Crystal record: KNaMgTe2 (I-4m2)

This crystal was derived from KNaHgTe2 (I-4m2) by replacing Hg by Mg.

Method
VASP relaxed the cell in HSE06, with PBE PAW potentials (Na_pv, Mg, K_sv, Te_GW), a 450 eV cutoff, Gaussian smearing of 0.02 eV, 25% exact exchange screened at 0.2 1/Å, and energies, forces and stresses corrected to twice the k-points along each axis by r2SCAN's change. That geometry also served for G0W0@r2SCAN (VASP). A copy was also relaxed with r2SCAN (VASP).

Computing times, on virtual CPUs of a shared Intel Xeon server
Method | k-points | One run
HSE06 (VASP) | 5×5×5 | not given
r2SCAN (VASP) | 5×5×5 | not given
MS2 (GPAW) | 5×5×5 | 3.8 min on 4 CPUs
HSE12 (VASP) | 3×3×3 | not given
G0W0@r2SCAN (VASP) | 3×3×3 | not given
evGW0@r2SCAN (VASP) | 2×2×2 | not given
One run is the wall time to compute the 5-atom cell from scratch, at fixed geometry with those k-points, plus any analysis of its bands, orbitals and charges, which differs between methods. Semilocal runs correct the energies, forces and stresses of HSE06 (VASP) for a coarse k-mesh, and a single run's time leaves them out.

A machine-learned potential finds that this structure, once disturbed, distorts and gains at least 14 meV per atom. The G0W0@r2SCAN k-mesh misses a band edge, which was reached by a step of 0.17 eV along the r2SCAN bands. Spin-orbit coupling is left out of the properties listed below, though the crystal holds Te.

Structure
The crystal is tetragonal (I-4m2). Its primitive cell in extended XYZ format, in Å:
5
Lattice="-4.7285 0 0 0 4.7285 0 2.3642 -2.3642 -7.6533" pbc="T T T"
Na 0 2.364 -3.827
K 0 0 0
Te -2.364 2.364 -2.115
Te 0 0 -5.538
Mg -2.364 0 -3.827

Stability
At 0 K, PBEsol in the program VASP finds almost no stiffness against one strain, though local-orbital WC in the program SIESTA finds no imaginary vibration at the zone centre.

Properties
Band gap (eV): HSE06 gives 2.47, G0W0@r2SCAN gives 3.23, r2SCAN gives 2.32
Formation energy (eV/atom): HSE06 gives −1.047, r2SCAN gives −1.112
Volume per atom (Å³): HSE06 gives 34.22, r2SCAN gives 34.02
Harmonic-mean electron mass (m_e): r2SCAN gives 0.231

In HSE06 the gap is indirect; the conduction edge is mainly Te s and Mg s. The self-consistent evGW0@r2SCAN in the program VASP gives a band gap of 3.21 eV. LDA in the program GPAW disagrees on the volume per atom, giving 31.07 Å³.